Tetragonal HfGeO4 from first principles

HfGeO4 was built from HfTiO4 (I-4m2; itself made from TiO2 by substitution) by replacing Ti by Ge.

Method
The geometry is from PBE (ABINIT, 40 Ha cutoff) under symmetry constraints. Single-point runs followed with the hybrid HSEsol (VASP). Values from the machine-learned potential PET-OMat-S and r2SCAN (VASP) follow a separate relaxation.

Computing times, on virtual CPUs of a shared server
Method | k-points | One run
PBE (ABINIT) | 9×9×9 | 2.1 min on 16 CPUs
r2SCAN (VASP) | 9×9×9 | not given
HSEsol (VASP) | 5×5×5 | not given
PET-OMat-S | n/a | under 1 s on 1 CPU
One run is the wall time to compute the 6-atom cell from scratch, at fixed geometry with those k-points, plus any analysis of its bands, orbitals and charges, which differs between methods.

In r2SCAN, the valence edge lies off the points of symmetry and was only roughly located, which at times puts the hole mass 10% or more off.

Structure
The crystal is tetragonal, I-4m2 (No. 119), with a = 3.845 Å, c = 10.195 Å. Its sites are O 4f (1/2, 0, 0.0384), 4e (0, 0, 0.1866); Ge 2a (0, 0, 0); Hf 2d (1/2, 0, 1/4). Hf has 6 O at 2.03 to 2.16 Å; Ge has 6 O at 1.90 to 1.96 Å.

Properties
Band gap (eV): PBE gives 2.80, HSEsol gives 4.46, r2SCAN gives 3.59
Formation energy (eV/atom): PBE gives −2.448, r2SCAN gives −2.767
Volume per atom (Å³): PBE gives 12.56, PET-OMat-S gives 12.61, r2SCAN gives 12.21
Bulk modulus (GPa): PET-OMat-S gives 174
Harmonic-mean electron mass (m_e): r2SCAN gives 0.519
Harmonic-mean hole mass (m_e): r2SCAN gives 3.40

In PBE the gap is indirect; the valence edge is mainly O p; the conduction edge is mainly Ge s, O p and O s.

Experiment
A sample of this composition has been made, with a cell that fits I41/a (quoted by Shwetha et al., 2014).

Stability
At 0 K, PET-OMat-S finds no imaginary vibration in a supercell of 48 atoms.